Relaxed structures: NbWGe2Si2

Hydrostatic pressure was applied to NbWGe2Si2. The atoms and the lattice relaxed at each pressure.

NbWGe2Si2 (C2/m), relaxed in PBEsol (VASP):
{"group": "C2/m", "cell": {"a": 8.76, "b": 3.281, "c": 6.579, "beta": 111.74}, "sites": [["Ge", "4i", 0.1658, 0.5, 0.3257], ["Nb", "2c", 0, 0, 0.5], ["Si", "4i", 0.1639, 0.5, 0.8396], ["W", "2a", 0, 0, 0]]}

NbWGe2Si2 (C2/m), at 2.5 GPa, relaxed in r2SCAN (VASP):
{"group": "C2/m", "cell": {"a": 8.732, "b": 3.282, "c": 6.583, "beta": 111.81}, "sites": [["Ge", "4i", 0.1656, 0.5, 0.325], ["Nb", "2c", 0, 0, 0.5], ["Si", "4i", 0.1642, 0.5, 0.8403], ["W", "2a", 0, 0, 0]]}

NbWGe2Si2 (C2/m), at 2.5 GPa, relaxed in PBEsol (VASP):
{"group": "C2/m", "cell": {"a": 8.727, "b": 3.266, "c": 6.549, "beta": 111.73}, "sites": [["Ge", "4i", 0.166, 0.5, 0.3259], ["Nb", "2c", 0, 0, 0.5], ["Si", "4i", 0.1642, 0.5, 0.8396], ["W", "2a", 0, 0, 0]]}

NbWGe2Si2 (C2/m), at 5 GPa, relaxed in r2SCAN (VASP):
{"group": "C2/m", "cell": {"a": 8.701, "b": 3.268, "c": 6.553, "beta": 111.79}, "sites": [["Ge", "4i", 0.1659, 0.5, 0.3252], ["Nb", "2c", 0, 0, 0.5], ["Si", "4i", 0.1644, 0.5, 0.8403], ["W", "2a", 0, 0, 0]]}

NbWGe2Si2 (C2/m), at 5 GPa, relaxed in PBEsol (VASP):
{"group": "C2/m", "cell": {"a": 8.696, "b": 3.252, "c": 6.52, "beta": 111.71}, "sites": [["Ge", "4i", 0.1662, 0.5, 0.3262], ["Nb", "2c", 0, 0, 0.5], ["Si", "4i", 0.1645, 0.5, 0.8396], ["W", "2a", 0, 0, 0]]}

NbWGe2Si2 (C2/m), at 10 GPa, relaxed in r2SCAN (VASP):
{"group": "C2/m", "cell": {"a": 8.643, "b": 3.242, "c": 6.499, "beta": 111.75}, "sites": [["Ge", "4i", 0.1663, 0.5, 0.3257], ["Nb", "2c", 0, 0, 0.5], ["Si", "4i", 0.1649, 0.5, 0.8402], ["W", "2a", 0, 0, 0]]}

NbWGe2Si2 (C2/m), at 10 GPa, relaxed in PBEsol (VASP):
{"group": "C2/m", "cell": {"a": 8.638, "b": 3.226, "c": 6.467, "beta": 111.67}, "sites": [["Ge", "4i", 0.1666, 0.5, 0.3266], ["Nb", "2c", 0, 0, 0.5], ["Si", "4i", 0.1649, 0.5, 0.8396], ["W", "2a", 0, 0, 0]]}
